Relaxed structures: ZrSi2O6

Hydrostatic pressure was applied to ZrSi2O6. The atoms and the lattice relaxed at each pressure.

ZrSi2O6 (C222), at 2 GPa, relaxed in PBEsol (VASP):
{"group": "C222", "cell": {"a": 5.157, "b": 9.829, "c": 5.983}, "sites": [["O", "4h", 0, 0.2243, 0.5], ["O", "8l", 0.211, 0.3834, 0.1881], ["Si", "4k", 0.25, 0.25, 0.3436], ["Zr", "2b", 0, 0.5, 0]]}

ZrSi2O6 (C222), at 4 GPa, relaxed in PBEsol (VASP):
{"group": "C222", "cell": {"a": 5.129, "b": 9.728, "c": 5.957}, "sites": [["O", "4h", 0, 0.2257, 0.5], ["O", "8l", 0.217, 0.3849, 0.1872], ["Si", "4k", 0.25, 0.25, 0.3427], ["Zr", "2b", 0, 0.5, 0]]}

ZrSi2O6 (C222), at 8 GPa, relaxed in PBEsol (VASP):
{"group": "C222", "cell": {"a": 5.089, "b": 9.452, "c": 5.907}, "sites": [["O", "4h", 0, 0.2336, 0.5], ["O", "8l", 0.2333, 0.3889, 0.1845], ["Si", "4k", 0.25, 0.25, 0.3405], ["Zr", "2b", 0, 0.5, 0]]}
